Crystal record: V3NiIr2 (C2/m)

This crystal was derived from VIr (P4/mmm) by replacing 33.3% of the Ir by Ni in an ordered pattern.

Method
We optimised the atoms and lattice with plane-wave r2SCAN in VASP, keeping the symmetry. We then ran SG4 (VASP) on the result. For comparison we relaxed it with the machine-learned potential SevenNet-0.

Computing times, on virtual CPUs of a shared AMD EPYC server
Method | k-points | One run
r2SCAN (VASP) | 11×11×8 | not given
r2SCAN (GPAW) | 11×11×8 | 16 min on 8 CPUs
SG4 (VASP) | 11×11×8 | not given
SevenNet-0 | n/a | under 1 s on 1 CPU
One run is the wall time to compute the 6-atom cell from scratch, at fixed geometry with those k-points, plus any analysis of its bands, orbitals and charges, which differs between methods.

The properties listed below are for a state with no moment on Ni. SG4 is a GGA for solids, built on the semiclassical atom's expansion to fourth order. The density of states is a broadened average over interpolated bands, and can be 20% or more from the value at the Fermi level itself.

Properties
Property | Method and value
Formation energy (eV/atom) | r2SCAN gives −0.474, SevenNet-0 gives −0.387
Volume per atom (Å³) | r2SCAN gives 13.05, SevenNet-0 gives 13.18
Bulk modulus (GPa) | SevenNet-0 gives 206
Density of states within 0.4 eV of E_F (states/eV per atom) | r2SCAN gives 0.87, SG4 gives 0.94

It has no band gap in r2SCAN, and the states at the Fermi level are mainly V d.

Stability
At 0 K, SevenNet-0 finds it unstable, with imaginary vibration in a supercell of 48 atoms (down to 115i cm⁻¹). Its r2SCAN energy of mixing from VIr and VNi in the P4/mmm structure is −36 meV/atom.

Structure
The crystal is monoclinic (C2/m). Its primitive cell in POSCAR format:
V3NiIr2
1.0
2.6736 -2.6736 0
-2.6678 0.0057 -3.6779
2.6538 2.6538 -3.6719
V Ni Ir
3 1 2
Direct
0.0033 0.0066 0.9996
0.33 0.6601 0.3337
0.6667 0.3333 0.6667
0.6667 0.3333 0.1667
0.0016 0.0033 0.486
0.3317 0.6634 0.8473